Relaxed structures: RuPtNi2Al4

One point defect at a time was put into RuPtNi2Al4: Pt-on-Al antisite; Ni vacancy (site 1 of 2). The perfect cell has 32 atoms. Its lattice was held, and the atoms relaxed.

RuPtNi2Al4 (P4/mmm), relaxed in r2SCAN:
{"group": "P4/mmm", "cell": {"a": 4.165, "c": 5.861}, "sites": [["Al", "4i", 0, 0.5, 0.2361], ["Ni", "1a", 0, 0, 0], ["Ni", "1c", 0.5, 0.5, 0], ["Pt", "1b", 0, 0, 0.5], ["Ru", "1d", 0.5, 0.5, 0.5]]}

RuPtNi2Al4 (P4/mmm), relaxed in PBEsol:
{"group": "P4/mmm", "cell": {"a": 4.156, "c": 5.864}, "sites": [["Al", "4i", 0, 0.5, 0.2361], ["Ni", "1a", 0, 0, 0], ["Ni", "1c", 0.5, 0.5, 0], ["Pt", "1b", 0, 0, 0.5], ["Ru", "1d", 0.5, 0.5, 0.5]]}

RuPtNi2Al4 (P4/mmm), relaxed in r2SCAN+rVV10:
{"group": "P4/mmm", "cell": {"a": 4.156, "c": 5.846}, "sites": [["Al", "4i", 0, 0.5, 0.236], ["Ni", "1a", 0, 0, 0], ["Ni", "1c", 0.5, 0.5, 0], ["Pt", "1b", 0, 0, 0.5], ["Ru", "1d", 0.5, 0.5, 0.5]]}

A neutral Pt-on-Al antisite in RuPtNi2Al4 (P4/mmm), 32-atom cell, relaxed in r2SCAN:
32
Lattice="4.1646 4.1646 5.8609 -4.1646 4.1646 -5.8609 -4.1646 4.1646 5.8609" pbc="T T T"
Pt -4.163 4.165 -2.965
Al -4.126 6.212 -1.387
Pt -2.082 4.165 -1.143
Ni -2.082 6.428 0.038
Al -2.082 4.165 1.323
Al -0.001 2.077 1.382
Al -4.164 6.252 1.382
Al -0.001 6.252 1.382
Al -6.247 8.329 1.363
Al -2.082 8.329 1.438
Ru -2.082 2.102 2.936
Pt -4.147 4.165 2.914
Pt -0.018 4.165 2.914
Ru -2.082 6.227 2.936
Ru -6.247 6.257 2.896
Pt -4.166 8.329 2.896
Al 2.082 4.165 4.421
Al -2.082 8.329 4.434
Al -2.082 4.165 4.469
Al -4.203 6.282 4.474
Al 0.039 6.282 4.474
Al -4.203 10.377 4.474
Ni 0.003 4.165 5.829
Ni -2.082 6.249 5.842
Ni -2.082 10.409 5.842
Ni 2.082 6.066 5.899
Ni -4.003 8.329 5.891
Ni -0.161 8.329 5.891
Al 0.001 6.242 7.243
Al -2.082 8.329 7.282
Ru -2.082 6.236 8.757
Ni -0.003 8.329 11.69

A neutral Pt-on-Al antisite in RuPtNi2Al4 (P4/mmm), 32-atom cell, relaxed in PBEsol:
32
Lattice="4.1559 4.1559 5.8644 -4.1559 4.1559 -5.8644 -4.1559 4.1559 5.8644" pbc="T T T"
Pt -4.148 4.156 -2.965
Al -4.114 6.197 -1.387
Pt -2.078 4.156 -1.154
Ni -2.078 6.412 0.039
Al -2.078 4.156 1.318
Al -0.001 2.072 1.384
Al -4.155 6.239 1.384
Al -0.001 6.239 1.384
Al -6.234 8.312 1.36
Al -2.078 8.312 1.443
Ru -2.078 2.098 2.938
Pt -4.137 4.156 2.916
Pt -0.019 4.156 2.916
Ru -6.234 6.248 2.899
Ru -2.078 6.214 2.938
Pt -4.163 8.312 2.899
Al 2.078 4.156 4.421
Al -2.078 8.312 4.434
Al -2.078 4.156 4.474
Al -4.197 6.271 4.478
Al 0.041 6.271 4.478
Al -4.197 10.353 4.478
Ni 0.009 4.156 5.833
Ni -2.078 6.241 5.845
Ni -2.078 10.383 5.845
Ni 2.078 6.055 5.904
Ni -3.998 8.312 5.895
Ni -0.157 8.312 5.895
Al 0.001 6.228 7.248
Al -2.078 8.312 7.288
Ru -2.078 6.22 8.763
Ni -0.009 8.312 11.698

A neutral Pt-on-Al antisite in RuPtNi2Al4 (P4/mmm), 32-atom cell, relaxed in r2SCAN+rVV10:
32
Lattice="4.1559 4.1559 5.8461 -4.1559 4.1559 -5.8461 -4.1559 4.1559 5.8461" pbc="T T T"
Pt -4.154 4.156 -2.957
Al -4.118 6.2 -1.382
Pt -2.078 4.156 -1.144
Ni -2.078 6.412 0.037
Al -2.078 4.156 1.319
Al -0.001 2.073 1.377
Al -4.155 6.239 1.377
Al -0.001 6.239 1.377
Al -6.234 8.312 1.359
Al -2.078 8.312 1.433
Ru -2.078 2.097 2.928
Pt -4.138 4.156 2.907
Pt -0.018 4.156 2.907
Ru -6.234 6.245 2.89
Ru -2.078 6.215 2.928
Pt -4.157 8.312 2.889
Al 2.078 4.156 4.412
Al -2.078 8.312 4.425
Al -2.078 4.156 4.459
Al -4.194 6.268 4.464
Al 0.038 6.268 4.464
Al -4.194 10.356 4.464
Ni 0.004 4.156 5.815
Ni -2.078 6.237 5.828
Ni -2.078 10.387 5.828
Ni 2.078 6.056 5.883
Ni -3.998 8.312 5.876
Ni -0.158 8.312 5.876
Al 0.001 6.229 7.224
Al -2.078 8.312 7.263
Ru -2.078 6.223 8.736
Ni -0.004 8.312 11.661

A neutral Ni vacancy (site 1 of 2) in RuPtNi2Al4 (P4/mmm), 32-atom cell, relaxed in r2SCAN:
{"group": "I4/mmm", "cell": {"a": 8.329, "c": 11.722}, "sites": [["Al", "16n", 0, 0.2473, 0.1168], ["Al", "16n", 0, 0.2503, 0.3813], ["Ni", "2b", 0, 0, 0.5], ["Ni", "4c", 0, 0.5, 0], ["Ni", "8h", 0.2483, 0.2483, 0.5], ["Pt", "4d", 0, 0.5, 0.25], ["Pt", "4e", 0, 0, 0.25], ["Ru", "8f", 0.25, 0.25, 0.25]]}

A neutral Ni vacancy (site 1 of 2) in RuPtNi2Al4 (P4/mmm), 32-atom cell, relaxed in PBEsol:
{"group": "I4/mmm", "cell": {"a": 8.312, "c": 11.729}, "sites": [["Al", "16n", 0, 0.2468, 0.1166], ["Al", "16n", 0, 0.2506, 0.3812], ["Ni", "2b", 0, 0, 0.5], ["Ni", "4c", 0, 0.5, 0], ["Ni", "8h", 0.2482, 0.2482, 0.5], ["Pt", "4d", 0, 0.5, 0.25], ["Pt", "4e", 0, 0, 0.2505], ["Ru", "8f", 0.25, 0.25, 0.25]]}

A neutral Ni vacancy (site 1 of 2) in RuPtNi2Al4 (P4/mmm), 32-atom cell, relaxed in r2SCAN+rVV10:
{"group": "I4/mmm", "cell": {"a": 8.312, "c": 11.692}, "sites": [["Al", "16n", 0, 0.247, 0.1167], ["Al", "16n", 0, 0.2504, 0.3814], ["Ni", "2b", 0, 0, 0.5], ["Ni", "4c", 0, 0.5, 0], ["Ni", "8h", 0.2483, 0.2483, 0.5], ["Pt", "4d", 0, 0.5, 0.25], ["Pt", "4e", 0, 0, 0.2503], ["Ru", "8f", 0.25, 0.25, 0.25]]}
